Crystal record: Zr2PbSi3 (C2/m)

Zr2PbSi3 was derived from Zr2GeSi3 (C2/m; itself made from ZrSi2 by substitution) by replacing Ge by Pb.

Structure relaxed by PBE in the program Quantum ESPRESSO. Relaxed separately: the machine-learned potential PET-OMat-S.

Computing times, on virtual CPUs of a shared server
Method | k-points | One run
PBE (Quantum ESPRESSO) | 8×4×8 | 3.7 min on 16 CPUs
rSCAN (GPAW) | 8×4×8 | not given
PET-OMat-S | n/a | under 1 s on 1 CPU
One run is the wall time to compute the 12-atom cell from scratch, at fixed geometry with those k-points, plus any analysis of its bands, orbitals and charges, which differs between methods.

The density of states is a broadened average over interpolated bands, and can be 20% or more from the value at the Fermi level itself.

{"space_group": "C2/m (No. 12)", "abc_angstrom": [15.217, 3.849, 7.773], "angles": [90, 90.88, 90], "sites": [["Si", "4i", 0.5487, 0, 0.1265], ["Si", "4i", 0.2532, 0, 0.0969], ["Si", "4i", 0.4483, 0, 0.3731], ["Pb", "4i", 0.2515, 0, 0.6459], ["Zr", "4i", 0.1002, 0, 0.8877], ["Zr", "4i", 0.0918, 0, 0.3715]]}

Method | Formation energy (eV/atom) | Volume per atom (Å³) | Bulk modulus (GPa) | Density of states within 0.4 eV of E_F (states/eV per atom)
PBE | −0.431 | 18.96 | n/a | 0.34
PET-OMat-S | −0.426 | 18.98 | 104 | n/a

It has no band gap in PBE.

At 0 K, PET-OMat-S finds no imaginary vibration in a supercell of 24 atoms.